Relaxed structures from a DFT study of W on In's site in InAs (F-43m)

They can include metastable forms and reference structures, such as a clean host or a free molecule. Learned potentials proposed many of the starting structures, and made any amorphous part.

A periodic cell (As27In26W, charge +3), relaxed in r2SCAN+rVV10:
54
Lattice="9.1235 0 -9.1235 0 9.1235 -9.1235 9.1235 9.1235 0" pbc="T T T"
As 10.479 10.495 -16.9
As 16.822 16.827 -16.824
As 13.689 13.691 -16.703
As 10.64 7.613 -13.664
As 7.62 10.62 -13.662
As 13.688 10.705 -13.681
As 10.668 13.693 -13.68
As 16.711 13.69 -13.684
As 13.686 16.718 -13.684
In 6.091 6.099 -12.153
In 9.131 9.115 -12.129
In 12.144 12.166 -12.135
As 13.685 13.69 -10.656
As 10.631 4.588 -10.633
As 7.602 7.601 -10.644
As 13.663 7.611 -10.642
As 4.586 10.62 -10.626
As 10.642 10.64 -10.644
As 7.616 13.656 -10.631
As 16.878 10.511 -10.483
As 10.554 16.829 -10.54
In 6.045 3.085 -9.05
In 3.066 6.067 -9.057
In 9.124 6.12 -9.124
In 6.119 9.116 -9.114
In 12.127 9.112 -9.134
In 9.122 12.126 -9.125
W 9.118 18.198 -9.128
As 7.614 4.589 -7.616
As 4.584 7.614 -7.605
As 10.643 7.6 -7.604
As 7.604 10.64 -7.603
As 13.659 10.615 -7.623
As 10.627 13.654 -7.619
In 6.058 0.062 -6.056
In 3.046 3.049 -6.075
In 0.06 6.067 -6.058
In 6.069 6.077 -6.065
In 12.157 6.104 -6.09
In 9.113 9.11 -6.117
In 6.111 12.165 -6.103
In 9.053 3.098 -6.034
In 3.082 9.083 -6.04
As 4.559 4.546 -4.564
As 7.604 7.611 -4.58
As 10.623 10.616 -4.586
In 3.068 0.063 -3.065
In 0.069 3.085 -3.076
In 3.057 6.078 -3.056
In 9.068 6.071 -3.058
In 6.052 9.084 -3.07
In 6.077 3.053 -3.048
In 3.088 3.097 -0.072
In 6.061 6.068 -0.06

A periodic cell (As27In26W, charge +1, atomic moments summing to 1.7 μB), relaxed in r2SCAN+rVV10:
54
Lattice="9.1235 0 -9.1235 0 9.1235 -9.1235 9.1235 9.1235 0" pbc="T T T"
As 10.529 10.541 -16.844
As 16.796 16.802 -16.799
As 13.679 13.678 -16.723
As 10.649 7.61 -13.675
As 7.61 10.64 -13.671
As 13.687 10.672 -13.683
As 10.649 13.68 -13.689
As 16.723 13.681 -13.681
As 13.685 16.728 -13.685
In 6.085 6.088 -12.16
In 9.128 9.122 -12.151
In 12.155 12.167 -12.15
As 10.641 4.577 -10.644
As 7.602 7.602 -10.645
As 13.674 7.61 -10.647
As 4.577 10.64 -10.638
As 10.642 10.642 -10.641
As 7.609 13.677 -10.639
As 13.689 13.681 -10.643
As 10.577 16.804 -10.568
As 16.836 10.55 -10.529
In 6.087 3.043 -9.089
In 3.049 6.088 -9.091
In 9.122 6.097 -9.124
In 6.096 9.122 -9.12
In 12.151 9.12 -9.124
In 9.124 12.157 -9.122
W 9.119 18.198 -9.126
As 7.604 4.576 -7.603
As 4.574 7.612 -7.596
As 10.642 7.6 -7.603
As 7.605 10.642 -7.604
As 13.669 10.638 -7.609
As 10.638 13.678 -7.607
In 6.08 0.038 -6.079
In 9.096 3.043 -6.086
In 3.041 3.05 -6.081
In 0.025 6.088 -6.073
In 6.075 6.082 -6.07
In 12.163 6.088 -6.085
In 3.041 9.121 -6.082
In 9.121 9.12 -6.093
In 6.095 12.167 -6.092
As 4.561 4.553 -4.562
As 7.601 7.609 -4.569
As 10.637 10.638 -4.575
In 3.046 0.038 -3.042
In 0.03 3.042 -3.036
In 6.084 3.051 -3.041
In 3.052 6.081 -3.05
In 9.104 6.085 -3.045
In 6.086 9.119 -3.037
In 3.035 3.042 -0.031
In 6.075 6.084 -0.025

A periodic cell (As27In26W, charge -1), relaxed in r2SCAN+rVV10:
54
Lattice="9.1235 0 -9.1235 0 9.1235 -9.1235 9.1235 9.1235 0" pbc="T T T"
In 15.222 15.225 -18.237
As 16.835 16.828 -16.863
As 10.53 10.524 -16.835
As 13.675 13.67 -16.742
In 12.146 9.13 -15.225
In 9.125 12.129 -15.232
In 12.17 15.196 -15.206
In 18.215 15.232 -15.244
In 15.228 18.215 -15.248
As 10.637 7.594 -13.694
As 7.585 10.632 -13.694
As 13.678 10.662 -13.693
As 10.633 13.673 -13.697
As 16.726 13.679 -13.691
As 13.676 16.742 -13.69
In 9.112 9.116 -12.178
In 15.209 9.127 -12.159
In 12.153 12.17 -12.164
In 9.136 15.224 -12.15
In 15.189 15.197 -12.176
In 12.12 18.214 -12.134
As 10.64 4.547 -10.657
As 13.67 7.591 -10.657
As 4.555 10.633 -10.658
As 7.591 13.682 -10.656
As 7.598 7.587 -10.65
As 16.821 10.523 -10.551
As 10.631 10.632 -10.649
As 13.677 13.676 -10.639
As 10.503 16.826 -10.531
In 12.123 15.231 -9.153
In 9.119 6.063 -9.128
In 6.072 9.116 -9.133
In 12.163 9.117 -9.127
In 3.011 12.126 -9.12
In 15.22 12.127 -9.144
In 9.115 12.173 -9.131
As 7.589 4.548 -7.607
As 4.554 7.593 -7.611
As 10.637 7.589 -7.609
As 7.599 10.632 -7.613
As 13.673 10.637 -7.604
As 10.635 13.685 -7.61
In 6.073 6.075 -6.093
In 9.121 9.118 -6.08
In 6.084 12.17 -6.093
In 12.151 12.164 -6.092
As 4.552 4.552 -4.571
As 7.589 7.592 -4.574
As 10.643 10.636 -4.567
In 3.029 6.074 -3.052
In 6.075 3.038 -3.047
In 9.101 12.13 -3.028
W 9.11 9.113 -0.01

A periodic cell (As27In26W, charge -1, atomic moments summing to 1.5 μB), relaxed in r2SCAN+rVV10:
54
Lattice="9.1235 0 -9.1235 0 9.1235 -9.1235 9.1235 9.1235 0" pbc="T T T"
As 16.908 16.822 -16.909
As 10.578 10.552 -16.768
As 13.68 13.691 -16.724
In 15.281 18.178 -15.276
In 12.168 9.126 -15.199
In 9.127 12.159 -15.192
In 15.202 12.172 -15.205
In 12.185 15.22 -15.19
In 18.238 15.233 -15.232
As 10.644 7.598 -13.681
As 7.59 10.634 -13.697
As 13.684 10.654 -13.686
As 10.656 13.695 -13.684
As 16.72 13.696 -13.686
As 13.686 16.776 -13.685
In 12.166 6.084 -12.152
In 9.121 9.133 -12.169
In 6.077 12.154 -12.166
In 12.17 12.171 -12.163
In 15.187 15.219 -12.177
In 9.137 15.224 -12.138
In 12.088 18.178 -12.096
As 4.543 10.631 -10.658
As 7.596 13.679 -10.656
As 10.644 4.549 -10.639
As 7.601 7.602 -10.645
As 13.692 7.598 -10.635
As 16.796 10.534 -10.599
As 10.644 10.643 -10.641
As 13.688 13.691 -10.639
As 10.456 16.823 -10.469
W 9.127 0.096 -9.12
In 9.124 6.082 -9.121
In 6.074 9.132 -9.127
In 12.174 9.131 -9.117
In 3.039 12.141 -9.111
In 15.216 12.136 -9.134
In 9.123 12.179 -9.121
In 6.121 15.223 -9.105
In 12.123 15.231 -9.137
As 7.603 4.549 -7.606
As 4.556 7.599 -7.609
As 10.645 7.602 -7.6
As 7.602 10.643 -7.605
As 13.701 10.635 -7.59
As 10.649 13.682 -7.591
In 3.049 3.037 -6.076
In 6.083 6.083 -6.089
In 9.126 9.132 -6.074
As 4.562 4.563 -4.559
As 7.604 7.595 -4.564
As 10.655 10.637 -4.552
In 6.077 9.122 -3.049
In 9.123 12.155 -3.045

A periodic cell (As27In26W, charge -1, atomic moments summing to 3 μB), relaxed in r2SCAN+rVV10:
54
Lattice="9.1235 0 -9.1235 0 9.1235 -9.1235 9.1235 9.1235 0" pbc="T T T"
In 12.14 12.159 -18.214
As 10.552 10.558 -16.812
As 16.841 16.781 -16.83
As 13.682 13.686 -16.719
In 6.13 9.12 -15.246
In 12.143 9.165 -15.22
In 9.157 12.162 -15.225
In 15.198 12.168 -15.196
In 12.177 15.209 -15.196
In 18.237 15.21 -15.217
As 10.646 7.601 -13.697
As 7.614 10.65 -13.694
As 13.686 10.649 -13.684
As 10.657 13.686 -13.689
As 16.714 13.69 -13.681
As 13.683 16.765 -13.686
In 12.165 6.095 -12.158
In 9.128 9.12 -12.17
In 6.08 12.161 -12.163
In 12.175 12.168 -12.17
In 15.193 15.211 -12.173
In 15.227 9.159 -12.148
In 18.217 12.163 -12.146
In 9.14 15.209 -12.148
As 10.645 4.554 -10.646
As 7.6 7.602 -10.644
As 13.705 7.6 -10.644
As 4.548 10.647 -10.633
As 10.647 10.64 -10.646
As 16.811 10.565 -10.566
As 7.603 13.678 -10.645
As 13.687 13.69 -10.649
As 10.532 16.782 -10.536
In 15.229 12.159 -9.153
In 9.123 6.075 -9.123
In 6.072 9.12 -9.117
In 12.175 9.118 -9.127
In 9.126 12.165 -9.12
In 6.106 15.212 -9.108
In 12.143 15.213 -9.131
As 7.6 4.554 -7.601
As 4.543 7.603 -7.599
As 10.644 7.6 -7.604
As 7.599 10.64 -7.6
As 13.699 10.645 -7.613
As 10.648 13.677 -7.595
In 3.051 3.036 -6.077
In 6.085 6.096 -6.084
In 9.119 9.119 -6.074
As 4.563 4.562 -4.56
As 10.632 10.649 -4.553
As 7.604 7.598 -4.547
In 12.118 9.122 -2.999
W 9.117 9.12 -0.005

A periodic cell (As27In26W, charge -3), relaxed in r2SCAN+rVV10:
54
Lattice="9.1235 0 -9.1235 0 9.1235 -9.1235 9.1235 9.1235 0" pbc="T T T"
In 12.171 12.147 -18.199
In 15.27 15.251 -18.203
As 16.97 16.883 -16.987
As 10.607 10.562 -16.747
As 13.698 13.708 -16.721
In 18.185 15.248 -15.28
In 15.313 18.131 -15.317
In 9.157 12.149 -15.188
In 15.192 12.172 -15.191
In 12.206 15.221 -15.17
As 10.623 7.576 -13.697
As 7.579 10.63 -13.712
As 13.68 10.632 -13.69
As 10.659 13.704 -13.677
As 16.726 13.699 -13.686
As 13.69 16.815 -13.68
In 12.154 6.085 -12.15
In 9.117 9.133 -12.183
In 15.212 9.135 -12.163
In 6.074 12.141 -12.161
In 18.199 12.121 -12.162
In 12.182 12.171 -12.175
In 15.169 15.212 -12.196
In 9.17 15.243 -12.112
In 12.05 18.131 -12.06
As 4.524 10.628 -10.658
As 7.586 13.683 -10.663
As 10.641 4.528 -10.648
As 7.597 7.594 -10.646
As 13.699 7.59 -10.638
As 16.806 10.505 -10.576
As 10.645 10.64 -10.644
As 13.68 13.702 -10.634
As 10.374 16.881 -10.411
In 15.217 12.119 -9.18
In 12.082 15.255 -9.184
W 9.15 0.163 -9.099
In 9.125 6.061 -9.12
In 6.061 9.134 -9.125
In 12.188 9.133 -9.115
In 9.126 12.196 -9.122
As 7.596 4.528 -7.606
As 4.542 7.581 -7.62
As 10.648 7.594 -7.599
As 7.604 10.641 -7.602
As 13.718 10.634 -7.586
As 10.662 13.685 -7.583
In 6.092 6.087 -6.095
In 3.039 9.109 -6.075
In 9.132 9.133 -6.059
In 12.175 12.147 -6.081
As 4.563 4.562 -4.56
As 7.61 7.587 -4.552
As 10.667 10.636 -4.537

A periodic cell (As27In26W, charge -3, atomic moments summing to 1.5 μB), relaxed in r2SCAN+rVV10:
54
Lattice="9.1235 0 -9.1235 0 9.1235 -9.1235 9.1235 9.1235 0" pbc="T T T"
In 12.174 12.145 -18.203
As 16.971 16.853 -16.962
As 10.624 10.573 -16.732
As 13.696 13.709 -16.717
In 15.311 18.138 -15.311
In 9.154 12.153 -15.194
In 15.189 12.166 -15.194
In 12.202 15.219 -15.172
As 10.633 7.58 -13.69
As 7.589 10.629 -13.711
As 13.686 10.644 -13.681
As 10.668 13.697 -13.684
As 16.709 13.704 -13.689
As 13.684 16.814 -13.676
In 9.122 9.13 -12.176
In 6.073 12.139 -12.165
In 18.212 12.142 -12.173
In 12.186 12.175 -12.173
In 15.167 15.213 -12.191
In 12.153 6.078 -12.14
In 9.187 15.238 -12.11
In 12.035 18.132 -12.052
As 4.524 10.623 -10.657
As 7.594 13.682 -10.671
As 10.636 4.52 -10.633
As 7.596 7.596 -10.646
As 13.7 7.592 -10.633
As 16.787 10.53 -10.621
As 10.646 10.648 -10.644
As 13.682 13.704 -10.636
As 10.353 16.894 -10.39
In 15.217 12.124 -9.181
In 12.073 15.254 -9.191
W 9.125 0.21 -9.091
In 9.124 6.068 -9.119
In 6.06 9.127 -9.123
In 12.181 9.133 -9.117
In 9.12 12.194 -9.122
In 6.151 15.234 -9.092
As 7.604 4.517 -7.617
As 4.539 7.573 -7.627
As 10.649 7.598 -7.596
As 7.599 10.642 -7.604
As 13.717 10.634 -7.59
As 10.663 13.681 -7.59
In 6.096 6.08 -6.107
In 3.055 9.116 -6.073
In 9.122 9.129 -6.064
In 12.173 12.145 -6.075
In 9.09 15.225 -6.138
As 4.563 4.564 -4.561
As 7.622 7.57 -4.556
As 10.655 10.632 -4.537
In 6.091 9.121 -3.059

A periodic cell (As27In26W, charge -2, atomic moments summing to 0.7 μB), relaxed in r2SCAN+rVV10:
54
Lattice="9.1235 0 -9.1235 0 9.1235 -9.1235 9.1235 9.1235 0" pbc="T T T"
In 12.16 12.149 -18.213
As 16.916 16.847 -16.918
As 10.576 10.556 -16.784
As 13.694 13.7 -16.724
In 18.215 15.23 -15.256
In 15.285 18.167 -15.284
In 12.158 9.129 -15.211
In 9.148 12.151 -15.205
In 15.201 12.17 -15.2
In 12.195 15.22 -15.18
As 10.637 7.59 -13.695
As 7.588 10.638 -13.704
As 13.686 10.645 -13.685
As 10.656 13.695 -13.682
As 16.725 13.694 -13.686
As 13.684 16.794 -13.678
In 12.163 6.092 -12.156
In 9.117 9.129 -12.182
In 6.071 12.145 -12.167
In 18.222 12.14 -12.155
In 12.174 12.171 -12.166
In 15.179 15.215 -12.185
In 9.156 15.227 -12.122
In 12.075 18.168 -12.081
As 4.535 10.635 -10.653
As 7.591 13.672 -10.659
As 10.648 4.551 -10.647
As 7.6 7.598 -10.646
As 13.7 7.596 -10.639
As 16.812 10.531 -10.569
As 10.643 10.636 -10.644
As 13.68 13.697 -10.636
As 10.427 16.854 -10.457
In 15.221 12.135 -9.159
In 12.098 15.244 -9.163
W 9.129 0.089 -9.11
In 9.126 6.073 -9.12
In 6.063 9.128 -9.128
In 12.184 9.13 -9.116
In 9.122 12.178 -9.122
In 6.138 15.234 -9.095
As 7.597 4.549 -7.601
As 4.545 7.59 -7.612
As 10.648 7.6 -7.599
As 7.601 10.634 -7.603
As 13.709 10.638 -7.592
As 10.656 13.673 -7.591
In 3.055 3.028 -6.076
In 6.086 6.091 -6.091
In 9.131 9.13 -6.063
As 4.563 4.566 -4.56
As 7.608 7.59 -4.555
As 10.659 10.642 -4.546
In 6.098 9.133 -3.035

A periodic cell (As27In26W, charge -2, atomic moments summing to 2.2 μB), relaxed in r2SCAN+rVV10:
54
Lattice="9.1235 0 -9.1235 0 9.1235 -9.1235 9.1235 9.1235 0" pbc="T T T"
In 12.149 12.136 -18.226
As 16.923 16.81 -16.938
As 10.569 10.566 -16.783
As 13.673 13.685 -16.726
In 15.289 18.15 -15.304
In 12.148 9.139 -15.218
In 9.14 12.149 -15.208
In 15.189 12.164 -15.206
In 12.186 15.209 -15.187
As 10.628 7.583 -13.705
As 7.584 10.625 -13.718
As 13.68 10.645 -13.689
As 10.654 13.688 -13.692
As 16.703 13.696 -13.696
As 13.677 16.792 -13.691
In 12.149 6.081 -12.159
In 9.113 9.119 -12.187
In 15.208 9.129 -12.165
In 12.167 12.163 -12.176
In 18.212 12.151 -12.178
In 15.17 15.212 -12.195
In 9.147 15.207 -12.13
In 12.057 18.151 -12.088
As 7.592 7.591 -10.654
As 4.523 10.621 -10.664
As 10.636 10.634 -10.653
As 7.579 13.668 -10.668
As 13.677 13.692 -10.656
As 10.633 4.53 -10.65
As 13.692 7.582 -10.639
As 16.781 10.565 -10.606
As 10.425 16.81 -10.454
In 15.204 12.138 -9.16
In 12.103 15.214 -9.162
W 9.112 0.105 -9.133
In 9.117 6.065 -9.129
In 6.058 9.119 -9.134
In 12.171 9.12 -9.128
In 9.112 12.175 -9.134
In 6.123 15.208 -9.096
As 7.595 4.531 -7.613
As 4.535 7.585 -7.621
As 10.64 7.59 -7.605
As 7.591 10.634 -7.612
As 13.701 10.626 -7.603
As 10.643 13.668 -7.6
In 6.081 6.081 -6.102
In 9.115 9.119 -6.077
In 12.162 12.141 -6.086
In 9.088 15.214 -6.133
As 4.551 4.556 -4.571
As 7.604 7.579 -4.559
As 10.64 10.63 -4.55
In 6.064 3.013 -3.056

A periodic cell (As27In26W, atomic moments summing to 0.9 μB), relaxed in r2SCAN+rVV10:
54
Lattice="9.1235 0 -9.1235 0 9.1235 -9.1235 9.1235 9.1235 0" pbc="T T T"
As 10.524 10.533 -16.819
As 16.834 16.804 -16.829
As 13.675 13.678 -16.73
In 12.159 9.132 -15.212
In 12.172 15.212 -15.2
In 15.233 18.239 -15.231
As 10.651 7.608 -13.676
As 7.6 10.64 -13.68
As 13.685 10.673 -13.684
As 10.649 13.684 -13.684
As 16.723 13.685 -13.685
As 13.685 16.746 -13.685
In 9.123 9.126 -12.162
In 15.214 9.131 -12.156
In 15.198 15.212 -12.167
In 12.161 12.173 -12.148
In 12.139 18.241 -12.139
As 10.646 4.567 -10.639
As 7.601 7.602 -10.646
As 13.679 7.607 -10.645
As 16.844 10.537 -10.554
As 4.565 10.644 -10.648
As 10.641 10.641 -10.639
As 7.604 13.685 -10.642
As 13.694 13.681 -10.635
As 10.538 16.808 -10.541
In 6.104 3.018 -9.118
In 3.029 6.102 -9.12
In 9.123 6.09 -9.123
In 15.217 6.097 -9.121
In 6.083 9.126 -9.126
In 12.164 9.126 -9.117
In 9.124 12.17 -9.122
W 9.119 18.226 -9.126
As 7.601 4.566 -7.606
As 4.569 7.606 -7.598
As 10.644 7.601 -7.601
As 7.605 10.641 -7.607
As 13.681 10.643 -7.599
As 10.642 13.686 -7.604
In 9.106 3.038 -6.085
In 3.04 3.051 -6.081
In 0.013 6.097 -6.085
In 6.08 6.081 -6.078
In 9.125 9.126 -6.083
In 6.089 12.172 -6.094
As 4.562 4.559 -4.561
As 7.598 7.607 -4.569
As 10.645 10.642 -4.567
In 0.021 3.04 -3.036
In 6.086 3.049 -3.04
In 3.048 6.082 -3.04
In 9.115 6.095 -3.034
In 3.02 3.018 -0.003

A periodic cell (As27In26W, atomic moments summing to 2.4 μB), relaxed in r2SCAN+rVV10:
54
Lattice="9.1235 0 -9.1235 0 9.1235 -9.1235 9.1235 9.1235 0" pbc="T T T"
As 10.583 10.529 -16.781
As 16.829 16.82 -16.841
As 13.681 13.686 -16.726
In 9.127 6.109 -15.215
In 12.18 9.126 -15.187
In 9.13 12.152 -15.205
In 15.207 12.171 -15.208
In 12.168 15.208 -15.203
As 10.648 7.604 -13.679
As 7.606 10.64 -13.679
As 13.683 10.667 -13.686
As 10.649 13.687 -13.685
As 16.726 13.686 -13.684
As 13.685 16.736 -13.685
In 6.08 6.084 -12.164
In 9.129 9.124 -12.156
In 12.165 12.173 -12.159
As 10.639 4.549 -10.639
As 7.604 7.6 -10.642
As 13.681 7.603 -10.649
As 16.788 10.515 -10.585
As 4.564 10.639 -10.641
As 10.643 10.646 -10.641
As 7.602 13.687 -10.646
As 13.688 13.685 -10.636
As 10.53 16.819 -10.54
W 9.126 0.037 -9.121
In 3.029 6.109 -9.115
In 9.124 6.082 -9.122
In 15.213 6.102 -9.129
In 6.088 9.124 -9.119
In 12.161 9.122 -9.126
In 3.034 12.149 -9.118
In 15.221 12.144 -9.12
In 9.123 12.171 -9.123
As 7.61 4.549 -7.604
As 4.566 7.605 -7.597
As 10.643 7.6 -7.604
As 7.604 10.646 -7.604
As 13.681 10.638 -7.605
As 10.643 13.687 -7.601
In 6.108 0.007 -6.102
In 3.045 3.048 -6.08
In 6.085 6.078 -6.084
In 9.119 9.122 -6.086
As 4.562 4.56 -4.561
As 7.597 7.602 -4.566
As 10.641 10.64 -4.568
In 6.066 9.125 -3.059
In 3.017 0.008 -3.018
In 6.082 3.046 -3.039
In 3.04 6.078 -3.037
In 9.121 6.103 -3.034
In 9.123 12.148 -3.032

A periodic cell (As27In26W, charge +2, atomic moments summing to 0.9 μB), relaxed in r2SCAN+rVV10:
54
Lattice="9.1235 0 -9.1235 0 9.1235 -9.1235 9.1235 9.1235 0" pbc="T T T"
As 10.523 10.489 -16.87
As 16.793 16.823 -16.818
As 13.679 13.681 -16.715
As 10.643 7.606 -13.664
As 7.618 10.63 -13.668
As 13.684 10.677 -13.685
As 10.667 13.688 -13.678
As 16.71 13.685 -13.687
As 13.686 16.731 -13.684
In 6.085 6.096 -12.158
In 9.131 9.119 -12.138
In 12.159 12.16 -12.141
As 10.633 4.587 -10.635
As 7.598 7.605 -10.645
As 13.671 7.609 -10.642
As 4.578 10.638 -10.636
As 10.644 10.641 -10.641
As 7.613 13.67 -10.636
As 13.693 13.683 -10.648
As 16.839 10.501 -10.513
As 10.586 16.828 -10.547
In 6.077 3.062 -9.071
In 3.056 6.075 -9.078
In 9.123 6.119 -9.123
In 6.099 9.123 -9.119
In 12.147 9.121 -9.126
In 9.121 12.141 -9.125
W 9.117 18.203 -9.127
As 7.615 4.585 -7.611
As 4.577 7.61 -7.602
As 10.648 7.604 -7.601
As 7.602 10.64 -7.606
As 13.667 10.636 -7.611
As 10.629 13.669 -7.615
In 6.074 0.047 -6.072
In 3.031 3.058 -6.076
In 9.074 3.08 -6.053
In 0.043 6.08 -6.069
In 6.07 6.076 -6.071
In 12.165 6.099 -6.085
In 3.052 9.093 -6.061
In 9.116 9.116 -6.106
In 6.095 12.159 -6.098
As 4.558 4.551 -4.563
As 7.603 7.604 -4.581
As 10.626 10.627 -4.58
In 0.052 3.072 -3.06
In 6.071 9.094 -3.06
In 3.053 0.049 -3.05
In 6.088 3.06 -3.049
In 3.056 6.078 -3.048
In 9.088 6.085 -3.046
In 3.051 3.068 -0.05
In 6.071 6.074 -0.038

A periodic cell (As64In63W, charge +1, atomic moments summing to 1.7 μB), relaxed in r2SCAN+rVV10:
128
Lattice="-12.1647 0 12.1647 0 12.1647 12.1647 -12.1647 12.1647 0" pbc="T T T"
In -3.033 3.036 0.025
In -6.081 6.083 0.007
In -9.127 9.133 0.024
In -3.035 0.022 3.035
In -6.085 3.047 3.047
In -0.022 3.036 3.033
In -9.12 6.082 3.045
In -3.047 6.088 3.049
In -12.143 9.132 3.038
In -6.08 9.121 3.048
In -9.129 12.149 3.036
As -4.563 4.563 4.564
As -7.603 7.603 4.562
As -10.646 10.651 4.571
As -13.682 13.684 4.57
In -6.082 0.006 6.082
In -9.119 3.047 6.081
In -3.045 3.047 6.085
In -12.159 6.083 6.084
In -6.082 6.085 6.083
In -0.005 6.083 6.083
In -15.204 9.128 6.086
In -9.118 9.122 6.085
In -3.045 9.121 6.082
In -12.163 12.168 6.097
In -6.081 12.162 6.084
In -9.125 15.208 6.085
As -7.601 4.563 7.602
As -10.645 7.606 7.604
As -4.561 7.604 7.604
As -13.686 10.645 7.606
As -7.604 10.647 7.604
As -16.725 13.685 7.604
As -10.641 13.69 7.606
As -13.685 16.726 7.604
In -9.129 0.022 9.131
In -12.141 3.036 9.132
In -6.079 3.047 9.119
In -15.203 6.085 9.127
In -9.117 6.088 9.117
In -3.044 6.082 9.12
In -18.244 9.127 9.126
In -12.163 9.128 9.126
In -6.085 9.121 9.119
In -0.02 9.133 9.13
In -3.034 12.147 9.131
In -15.204 12.169 9.126
In -9.125 12.166 9.126
In -12.165 15.207 9.127
In -6.083 15.208 9.127
In -9.124 18.249 9.126
As -10.646 4.574 10.647
As -13.686 7.608 10.643
As -7.604 7.606 10.645
As -16.723 10.645 10.643
As -10.644 10.646 10.644
As -4.571 10.65 10.646
As -19.759 13.684 10.648
As -13.684 13.687 10.645
As -7.605 13.69 10.642
As -16.725 16.726 10.645
As -10.641 16.727 10.642
As -13.682 19.762 10.647
In -9.132 3.036 12.142
In -3.036 9.133 12.143
In -12.165 6.098 12.166
In -6.083 6.083 12.159
In -15.204 9.127 12.167
In -9.125 9.127 12.164
In -18.233 12.168 12.167
In -12.164 12.166 12.165
In -6.096 12.167 12.165
W -0.002 12.163 12.165
In -15.203 15.206 12.165
In -9.126 15.206 12.166
In -12.164 18.238 12.165
As -22.907 13.587 13.587
As -13.589 22.903 13.591
As -13.683 4.574 13.684
As -16.725 7.607 13.685
As -10.642 7.607 13.687
As -13.685 10.646 13.686
As -7.605 10.644 13.688
As -19.757 10.651 13.685
As -16.723 13.69 13.689
As -10.644 13.687 13.685
As -4.571 13.683 13.683
As -19.779 16.717 13.683
As -13.687 16.727 13.688
As -7.604 16.726 13.686
As -16.716 19.78 13.685
As -10.646 19.763 13.683
In -9.126 6.085 15.203
In -12.166 9.128 15.205
In -6.084 9.127 15.204
In -15.204 12.167 15.205
In -9.125 12.168 15.205
In -18.245 15.208 15.205
In -12.164 15.206 15.205
In -15.205 18.248 15.205
As -13.684 7.606 16.726
As -16.724 10.648 16.726
As -10.642 10.644 16.725
As -19.776 13.688 16.718
As -13.687 13.69 16.725
As -7.604 13.686 16.726
As -22.81 16.717 16.715
As -16.727 16.73 16.728
As -10.644 16.726 16.726
As -19.768 19.767 16.725
As -13.685 19.78 16.718
As -16.715 22.81 16.716
In -9.124 9.127 18.245
In -12.165 12.166 18.234
In -15.204 15.208 18.246
In -18.247 18.25 18.248
As -13.682 10.649 19.76
As -16.715 13.688 19.779
As -10.647 13.683 19.76
As -19.766 16.729 19.767
As -13.684 16.717 19.78
As -22.808 19.78 19.778
As -16.725 19.768 19.769
As -19.777 22.81 19.779
As -16.714 16.717 22.812
As -19.776 19.78 22.811
As -13.587 13.589 22.907
As -22.904 22.906 22.907

A periodic cell (As64In63W, charge +2, atomic moments summing to 0.9 μB), relaxed in r2SCAN+rVV10:
128
Lattice="-12.1647 0 12.1647 0 12.1647 12.1647 -12.1647 12.1647 0" pbc="T T T"
In -3.042 3.051 0.041
In -6.078 6.082 0.009
In -9.118 9.12 0.035
In -3.044 0.037 3.045
In -9.116 6.077 3.05
In -12.129 9.118 3.047
In -9.119 12.131 3.05
In -6.089 3.054 3.052
In -0.041 3.06 3.055
In -3.049 6.092 3.052
In -6.075 9.113 3.052
As -4.56 4.564 4.563
As -7.602 7.6 4.563
As -10.651 10.65 4.579
As -13.677 13.68 4.577
In -6.081 0.012 6.082
In -9.118 3.053 6.075
In -3.045 3.053 6.089
In -12.159 6.086 6.082
In -6.082 6.081 6.083
In -0.005 6.086 6.083
In -15.204 9.135 6.091
In -9.114 9.113 6.089
In -3.05 9.114 6.076
In -12.161 12.169 6.111
In -6.082 12.162 6.083
In -9.123 15.205 6.094
As -7.604 4.564 7.603
As -10.651 7.608 7.606
As -4.562 7.6 7.602
As -13.687 10.648 7.61
As -7.605 10.65 7.604
As -16.722 13.685 7.605
As -10.639 13.69 7.612
As -13.677 16.726 7.606
In -9.118 0.038 9.12
In -12.124 3.058 9.111
In -6.073 3.055 9.113
In -15.204 6.096 9.13
In -9.116 6.091 9.114
In -3.046 6.077 9.114
In -18.239 9.132 9.127
In -12.164 9.134 9.129
In -6.09 9.112 9.112
In -0.036 9.117 9.117
In -3.046 12.13 9.116
In -15.202 12.171 9.13
In -9.126 12.165 9.13
In -12.165 15.203 9.131
In -6.088 15.206 9.128
In -9.124 18.244 9.13
As -13.688 7.617 10.643
As -7.607 7.607 10.649
As -16.722 10.648 10.644
As -10.645 10.648 10.646
As -4.577 10.648 10.647
As -19.753 13.686 10.649
As -13.683 13.685 10.647
As -7.607 13.689 10.643
As -16.724 16.727 10.649
As -10.64 16.722 10.643
As -10.653 4.582 10.652
As -13.68 19.755 10.652
In -9.123 3.05 12.128
In -3.044 9.122 12.133
W -12.164 0.003 12.164
In -12.165 6.119 12.166
In -6.084 6.083 12.158
In -15.204 9.134 12.168
In -9.126 9.135 12.163
In -18.226 12.169 12.166
In -12.165 12.166 12.165
In -6.102 12.169 12.163
In -15.202 15.203 12.162
In -9.127 15.203 12.168
In -12.164 18.223 12.165
As -22.921 13.561 13.575
As -13.579 22.934 13.576
As -13.676 4.584 13.68
As -16.722 7.607 13.682
As -10.64 7.617 13.688
As -19.751 10.65 13.683
As -13.683 10.648 13.684
As -7.606 10.648 13.686
As -16.721 13.69 13.687
As -10.645 13.685 13.683
As -4.576 13.685 13.681
As -19.783 16.715 13.691
As -13.689 16.722 13.687
As -7.604 16.726 13.681
As -16.718 19.782 13.69
As -10.649 19.754 13.68
In -9.125 6.096 15.202
In -12.166 9.133 15.202
In -6.089 9.133 15.204
In -15.203 12.164 15.2
In -9.127 12.171 15.201
In -18.24 15.206 15.203
In -12.164 15.202 15.199
In -15.204 18.243 15.201
As -13.678 7.608 16.724
As -10.641 10.647 16.72
As -16.724 10.651 16.726
As -19.779 13.694 16.715
As -13.69 13.69 16.718
As -7.606 13.685 16.725
As -22.796 16.718 16.716
As -16.729 16.733 16.727
As -10.652 16.726 16.724
As -19.766 19.772 16.727
As -13.695 19.784 16.716
As -16.715 22.81 16.715
In -9.124 9.135 18.24
In -12.167 12.168 18.219
In -15.206 15.205 18.237
In -18.247 18.253 18.248
As -13.678 10.65 19.751
As -16.714 13.694 19.779
As -10.652 13.68 19.753
As -19.764 16.732 19.768
As -13.696 16.717 19.78
As -22.799 19.783 19.779
As -16.726 19.771 19.767
As -19.777 22.81 19.779
As -16.709 16.714 22.804
As -19.774 19.781 22.806
As -13.576 13.561 22.925
As -22.915 22.933 22.922
